Eu4IrCd (F-43m)

The starting structure is that of Ho4IrCd (F-43m), with Ho replaced by Eu.

Method
VASP relaxed the atoms and the lattice in PBE+U, with PBE PAW potentials (Cd, Eu, Ir), a 520 eV cutoff, Gaussian smearing of 0.1 eV, U = 6 eV on Eu f and 3×3×3 k-points along the computed cell's own vectors. The spins are collinear and spin–orbit coupling is left out, so no moment has an orbital part. An atom's moment is the part within a sphere round it, so the atoms' moments needn't add up to the cell's.

Computing times, on virtual CPUs of a shared server
Method | k-points | Work | Runs | Total CPU time
PBE+U (VASP) | 3×3×3 | 1 cell of 24 atoms, relaxed | 3 | 49 h
A total includes any relaxation, mostly from another method's geometry, and further runs for band edges, spin states, other properties or references, whose cells and meshes can differ.

The PBE+U formation energy is against the pure elements, each relaxed by the same method, and has no fitted corrections. In a test on known compounds, such values lay typically 0.05 eV per atom from measured enthalpies, and over 0.18 in one case of ten. It doesn't show whether the crystal is stable against other compounds.

Structure
The crystal is cubic (F-43m). Its 24-atom cell in JSON:
{"lattice_angstrom": [[0.0, 7.3206, 7.3206], [7.3206, 0.0, 7.3206], [7.3206, 7.3206, 0.0]], "species": ["Cd", "Cd", "Cd", "Cd", "Eu", "Eu", "Eu", "Eu", "Eu", "Eu", "Eu", "Eu", "Eu", "Eu", "Eu", "Eu", "Eu", "Eu", "Eu", "Eu", "Ir", "Ir", "Ir", "Ir"], "fractional": [[0.2671, 0.5776, 0.5776], [0.5776, 0.2671, 0.5776], [0.5776, 0.5776, 0.2671], [0.5776, 0.5776, 0.5776], [0.9723, 0.3426, 0.3426], [0.3426, 0.9723, 0.3426], [0.3426, 0.3426, 0.9723], [0.3426, 0.3426, 0.3426], [0.8071, 0.1929, 0.1929], [0.1929, 0.8071, 0.8071], [0.8071, 0.1929, 0.8071], [0.1929, 0.8071, 0.1929], [0.8071, 0.8071, 0.1929], [0.1929, 0.1929, 0.8071], [0.9497, 0.5503, 0.5503], [0.5503, 0.9497, 0.9497], [0.9497, 0.5503, 0.9497], [0.5503, 0.9497, 0.5503], [0.9497, 0.9497, 0.5503], [0.5503, 0.5503, 0.9497], [0.5887, 0.1371, 0.1371], [0.1371, 0.5887, 0.1371], [0.1371, 0.1371, 0.5887], [0.1371, 0.1371, 0.1371]]}

Spin moments in μB, in the same order of atoms:
PBE+U: 0.00 0.00 0.00 0.00 6.75 6.75 6.75 6.75 6.77 6.77 6.77 6.77 6.77 6.77 6.81 6.81 6.81 6.81 6.81 6.81 −0.24 −0.24 −0.24 −0.24

Results
Property | Method and value
Net spin moment of the 24-atom cell | PBE+U gives 115.79 μB
Formation energy | PBE+U gives −0.291 eV/atom
Volume | PBE+U gives 32.69 Å³ per atom

In PBE+U the state given has parallel spins, and no gap or one of under 0.1 eV. Its spins started with sizes of 7 μB on Eu. The crystal was relaxed from a start with parallel spins. No other order was tried, so the true one is left open. The relaxation kept the symmetry of the atoms and their starting spins. Any distortions of under 0.02 Å were then averaged out.